Relaxed structures from a DFT study of Zn on Si's site in SiC (F-43m)

They can include metastable forms, forms that only their symmetry keeps from distorting, and reference structures, such as a clean host or a free molecule. Many lattices were held, and may come from another functional.

A supercell with the defect (32 C, 31 Si and 1 Zn atoms, charge -2), relaxed in r2SCAN:
64
Lattice="0 8.7081 0 -8.7081 0 0 0 0 8.7081" pbc="T T T"
Si -6.538 2.17 0.023
Si -2.168 6.54 0.023
C -3.265 1.088 1.09
C -5.431 3.277 1.087
C -1.09 3.263 1.09
C -7.62 5.443 1.09
C -3.279 5.429 1.087
C -5.445 7.619 1.09
C -7.538 1.17 1.172
C -1.172 7.537 1.172
Si -6.538 0.025 2.168
Si -8.683 2.17 2.168
Si -4.353 2.175 2.173
Si -6.533 4.355 2.173
Si -2.173 4.355 2.173
Si -4.353 6.535 2.173
Si -0.023 6.54 2.168
Si -2.168 8.685 2.168
C -5.431 1.086 3.279
C -1.09 1.088 3.265
C -7.623 3.277 3.279
C -3.266 3.265 3.266
C -5.444 5.442 3.266
C -1.087 5.429 3.279
C -7.62 7.619 3.265
C -3.279 7.621 3.279
Si -8.707 0.001 4.353
Si -4.353 0.001 4.353
Si -6.533 2.175 4.353
Si -2.173 2.175 4.353
Si -8.707 4.355 4.353
Si -4.353 4.355 4.353
Si -6.533 6.535 4.353
Si -2.173 6.535 4.353
C -7.62 1.088 5.445
C -3.279 1.086 5.431
C -5.444 3.265 5.444
C -1.087 3.277 5.431
C -7.623 5.429 5.431
C -3.266 5.442 5.444
C -5.431 7.621 5.431
C -1.09 7.619 5.445
Si -2.168 0.025 6.538
Si -4.353 2.175 6.533
Si -0.023 2.17 6.538
Si -6.533 4.355 6.533
Si -2.173 4.355 6.533
Si -8.683 6.54 6.538
Si -4.353 6.535 6.533
Si -6.538 8.685 6.538
C -1.172 1.17 7.538
C -7.538 7.537 7.538
C -5.445 1.088 7.62
C -7.62 3.263 7.62
C -3.279 3.277 7.623
C -5.431 5.429 7.623
C -1.09 5.443 7.62
C -3.265 7.619 7.62
Zn -8.707 0.001 8.707
Si -4.353 0.001 8.707
Si -2.168 2.17 8.683
Si -8.707 4.355 8.707
Si -4.353 4.355 8.707
Si -6.538 6.54 8.683

A supercell with the defect (108 C, 107 Si and 1 Zn atoms, charge -2), relaxed in r2SCAN:
216
Lattice="0 13.0622 0 -13.0622 0 0 0 0 13.0622" pbc="T T T"
Si -8.719 0 0
Si -4.343 0 0
Zn 0 0 0
Si -10.893 2.169 0.024
Si -6.531 2.176 0
Si 0 4.343 0
Si -8.704 4.358 0.003
Si -10.886 6.531 0
Si -6.531 6.531 0
Si -2.176 6.531 0
Si -4.358 8.704 0.003
Si 0 8.719 0
Si -6.531 10.886 0
Si -2.169 10.893 0.023
C -7.62 1.089 1.089
C -3.265 1.089 1.089
C -9.777 3.285 1.088
C -5.444 3.267 1.09
C -1.089 3.264 1.089
C -11.973 5.442 1.089
C -7.614 5.448 1.089
C -3.267 5.444 1.09
C -9.795 7.618 1.09
C -5.448 7.614 1.089
C -1.089 7.62 1.089
C -11.973 9.797 1.089
C -7.618 9.795 1.09
C -3.285 9.777 1.087
C -9.798 11.973 1.089
C -5.442 11.973 1.089
C -11.888 1.174 1.174
C -1.174 11.888 1.174
Si -10.893 0.025 2.169
Si -6.531 0 2.176
Si -13.038 2.169 2.169
Si -8.711 2.179 2.179
Si -4.347 2.171 2.171
Si -2.171 4.347 2.171
Si -10.883 4.351 2.179
Si -6.531 4.354 2.177
Si -8.708 6.532 2.177
Si -4.354 6.531 2.177
Si 0 6.531 2.176
Si -10.891 8.715 2.171
Si -6.531 8.709 2.177
Si -2.178 8.712 2.178
Si -8.715 10.891 2.171
Si -4.35 10.884 2.178
Si -0.023 10.893 2.169
Si -2.169 13.039 2.169
C -9.777 1.087 3.285
C -5.444 1.09 3.267
C -1.089 1.089 3.265
C -11.975 3.285 3.285
C -7.617 3.268 3.269
C -3.266 3.266 3.266
C -9.794 5.446 3.269
C -5.443 5.443 3.267
C -1.09 5.444 3.267
C -11.972 7.618 3.267
C -7.62 7.62 3.267
C -3.268 7.617 3.268
C -9.796 9.796 3.266
C -5.445 9.794 3.268
C -1.087 9.777 3.285
C -11.973 11.973 3.265
C -7.618 11.972 3.267
C -3.285 11.975 3.285
Si 0 0 4.343
Si -2.171 2.171 4.347
Si -10.891 10.891 4.347
Si -8.704 0.003 4.358
Si -10.883 2.179 4.351
Si -6.531 2.177 4.354
Si -13.059 4.359 4.358
Si -8.708 4.354 4.354
Si -4.352 4.352 4.352
Si -10.885 6.532 4.354
Si -6.531 6.531 4.354
Si -2.177 6.531 4.354
Si -8.71 8.71 4.352
Si -4.354 8.709 4.354
Si -0.003 8.704 4.358
Si -6.531 10.885 4.354
Si -2.178 10.884 4.35
Si -4.358 13.059 4.358
C -11.973 1.089 5.443
C -7.614 1.089 5.448
C -3.267 1.09 5.444
C -9.794 3.268 5.446
C -5.443 3.267 5.443
C -1.09 3.267 5.444
C -11.973 5.448 5.448
C -7.619 5.443 5.444
C -3.267 5.443 5.443
C -9.795 7.619 5.443
C -5.443 7.619 5.443
C -1.089 7.614 5.448
C -11.972 9.795 5.444
C -7.62 9.795 5.443
C -3.268 9.794 5.445
C -9.795 11.972 5.444
C -5.448 11.973 5.448
C -1.089 11.973 5.442
Si -10.886 0 6.531
Si -6.531 0 6.531
Si -2.176 0 6.531
Si -8.708 2.177 6.532
Si -4.354 2.177 6.531
Si 0 2.176 6.531
Si -10.885 4.354 6.532
Si -6.531 4.354 6.531
Si -2.177 4.354 6.531
Si -8.709 6.531 6.531
Si -4.353 6.531 6.531
Si 0 6.531 6.531
Si -10.885 8.709 6.531
Si -6.531 8.709 6.531
Si -2.177 8.709 6.531
Si -8.708 10.885 6.531
Si -4.354 10.885 6.531
Si 0 10.886 6.531
C -9.795 1.09 7.619
C -5.448 1.089 7.614
C -1.089 1.089 7.62
C -11.972 3.267 7.619
C -7.62 3.267 7.62
C -3.269 3.268 7.617
C -9.795 5.442 7.62
C -5.444 5.443 7.619
C -1.089 5.448 7.614
C -11.973 7.614 7.614
C -7.619 7.619 7.619
C -3.267 7.62 7.62
C -9.794 9.793 7.617
C -5.443 9.795 7.62
C -1.09 9.795 7.618
C -11.973 11.973 7.62
C -7.614 11.973 7.614
C -3.267 11.972 7.618
Si -4.358 0.003 8.704
Si 0 0 8.719
Si -10.891 2.171 8.716
Si -6.532 2.177 8.708
Si -2.179 2.179 8.711
Si -8.71 4.352 8.71
Si -4.354 4.354 8.708
Si -0.003 4.358 8.704
Si -10.885 6.531 8.708
Si -6.531 6.531 8.709
Si -2.177 6.532 8.708
Si -13.059 8.704 8.704
Si -8.708 8.708 8.708
Si -4.352 8.71 8.71
Si -10.883 10.883 8.711
Si -6.531 10.885 8.708
Si -2.171 10.891 8.715
Si -8.704 13.059 8.704
C -11.974 1.088 9.798
C -7.619 1.09 9.795
C -3.285 1.087 9.777
C -9.797 3.265 9.797
C -5.446 3.268 9.794
C -1.088 3.285 9.777
C -11.972 5.444 9.795
C -7.62 5.442 9.795
C -3.269 5.446 9.794
C -9.794 7.616 9.794
C -5.443 7.619 9.795
C -1.09 7.618 9.795
C -11.975 9.777 9.777
C -7.617 9.793 9.794
C -3.266 9.796 9.796
C -9.777 11.975 9.777
C -5.444 11.972 9.795
C -1.089 11.973 9.798
Si -6.531 0 10.886
Si -2.169 0.025 10.893
Si -8.716 2.171 10.891
Si -4.351 2.179 10.883
Si -0.024 2.169 10.893
Si -10.891 4.347 10.891
Si -6.532 4.354 10.885
Si -2.179 4.351 10.883
Si -8.708 6.531 10.885
Si -4.354 6.532 10.885
Si 0 6.531 10.886
Si -10.883 8.711 10.883
Si -6.531 8.709 10.885
Si -2.171 8.715 10.891
Si -13.038 10.893 10.893
Si -8.711 10.883 10.883
Si -4.347 10.891 10.891
Si -10.893 13.038 10.893
C -1.174 1.174 11.888
C -11.888 11.888 11.888
C -9.798 1.088 11.974
C -5.443 1.089 11.973
C -11.974 3.264 11.974
C -7.619 3.267 11.972
C -3.285 3.285 11.975
C -9.795 5.444 11.972
C -5.448 5.448 11.973
C -1.089 5.442 11.973
C -11.973 7.619 11.973
C -7.614 7.614 11.973
C -3.267 7.618 11.972
C -9.777 9.777 11.975
C -5.444 9.795 11.972
C -1.089 9.797 11.973
C -7.62 11.973 11.973
C -3.265 11.973 11.973
Si -2.169 2.169 13.038
Si -10.893 10.893 13.038
Si -4.358 4.359 13.059
Si -8.704 8.704 13.059

A supercell with the defect (32 C, 31 Si and 1 Zn atoms, charge -2), relaxed in HSE06 with r2SCAN's correction to the forces for the k-mesh:
64
Lattice="0 8.6873 0 -8.6873 0 0 0 0 8.6873" pbc="T T T"
Si -6.521 2.167 0.023
Si -2.165 6.523 0.023
C -3.258 1.085 1.087
C -5.417 3.27 1.085
C -1.087 3.256 1.087
C -7.602 5.43 1.087
C -3.272 5.415 1.085
C -5.432 7.6 1.087
C -7.517 1.17 1.172
C -1.172 7.515 1.172
Si -6.521 0.024 2.165
Si -8.663 2.166 2.165
Si -4.343 2.17 2.168
Si -6.517 4.344 2.168
Si -2.168 4.345 2.168
Si -4.342 6.519 2.168
Si -0.023 6.523 2.165
Si -2.165 8.665 2.165
C -5.417 1.083 3.272
C -1.087 1.085 3.258
C -7.605 3.27 3.272
C -3.259 3.257 3.259
C -5.431 5.429 3.259
C -1.085 5.415 3.272
C -7.602 7.6 3.258
C -3.272 7.603 3.272
Si -8.686 0.001 4.343
Si -4.343 0.001 4.343
Si -6.517 2.17 4.342
Si -2.168 2.17 4.343
Si -8.686 4.345 4.343
Si -4.343 4.345 4.343
Si -6.517 6.519 4.343
Si -2.168 6.519 4.342
C -7.602 1.085 5.432
C -3.272 1.083 5.417
C -5.43 3.257 5.43
C -1.085 3.27 5.417
C -7.605 5.416 5.417
C -3.259 5.429 5.431
C -5.417 7.603 5.417
C -1.087 7.6 5.432
Si -2.165 0.024 6.521
Si -4.342 2.17 6.517
Si -0.023 2.167 6.521
Si -6.517 4.345 6.517
Si -2.168 4.344 6.517
Si -8.663 6.523 6.521
Si -4.343 6.519 6.517
Si -6.521 8.665 6.521
C -1.172 1.17 7.517
C -7.517 7.515 7.517
C -5.432 1.085 7.602
C -7.602 3.256 7.602
C -3.272 3.27 7.605
C -5.417 5.416 7.605
C -1.087 5.43 7.602
C -3.258 7.6 7.602
Zn -8.686 0.001 8.686
Si -4.343 0.001 8.686
Si -2.165 2.166 8.663
Si -8.686 4.345 8.686
Si -4.343 4.345 8.686
Si -6.521 6.523 8.663

A supercell with the defect (32 C, 31 Si and 1 Zn atoms, charge -2), relaxed in PBEsol with r2SCAN's correction to the forces for the k-mesh:
64
Lattice="0 8.7165 0 -8.7165 0 0 0 0 8.7165" pbc="T T T"
Si -6.544 2.172 0.021
Si -4.357 4.359 0
Si -2.17 6.546 0.021
C -3.268 1.089 1.091
C -5.437 3.28 1.088
C -1.091 3.267 1.091
C -7.627 5.448 1.091
C -3.281 5.435 1.088
C -5.45 7.625 1.091
C -7.55 1.167 1.169
C -1.168 7.548 1.168
Si -6.544 0.023 2.171
Si -8.693 2.173 2.171
Si -4.358 2.177 2.175
Si -6.539 4.358 2.175
Si -2.175 4.36 2.175
Si -4.356 6.541 2.175
Si -0.021 6.546 2.17
Si -2.17 8.695 2.17
C -5.437 1.086 3.282
C -1.091 1.089 3.268
C -7.63 3.28 3.282
C -3.27 3.268 3.27
C -5.449 5.447 3.27
C -1.088 5.435 3.281
C -7.627 7.626 3.268
C -3.281 7.629 3.281
Si -8.716 0.001 4.357
Si -4.357 0.001 4.357
Si -6.539 2.177 4.357
Si -2.175 2.177 4.358
Si -4.357 4.359 4.357
Si 0.001 4.359 4.357
Si -6.539 6.541 4.358
Si -2.175 6.541 4.356
C -3.282 1.086 5.437
C -5.449 3.268 5.449
C -1.088 3.28 5.437
C -7.63 5.435 5.437
C -3.27 5.447 5.449
C -5.437 7.628 5.437
C -1.091 7.625 5.45
C -7.628 1.089 5.45
Si -2.171 0.023 6.544
Si -4.357 2.177 6.539
Si -0.021 2.172 6.544
Si -6.539 4.36 6.539
Si -2.175 4.358 6.539
Si -8.693 6.546 6.544
Si -4.358 6.541 6.539
Si -6.544 8.695 6.544
C -1.169 1.167 7.55
C -7.55 7.548 7.55
C -5.45 1.089 7.628
C -7.628 3.266 7.628
C -3.282 3.28 7.63
C -5.437 5.435 7.63
C -1.091 5.448 7.627
C -3.268 7.626 7.627
Zn -8.715 0.002 8.715
Si -4.357 0.001 8.716
Si -2.171 2.173 8.693
Si -8.716 4.359 8.716
Si -6.544 6.546 8.693
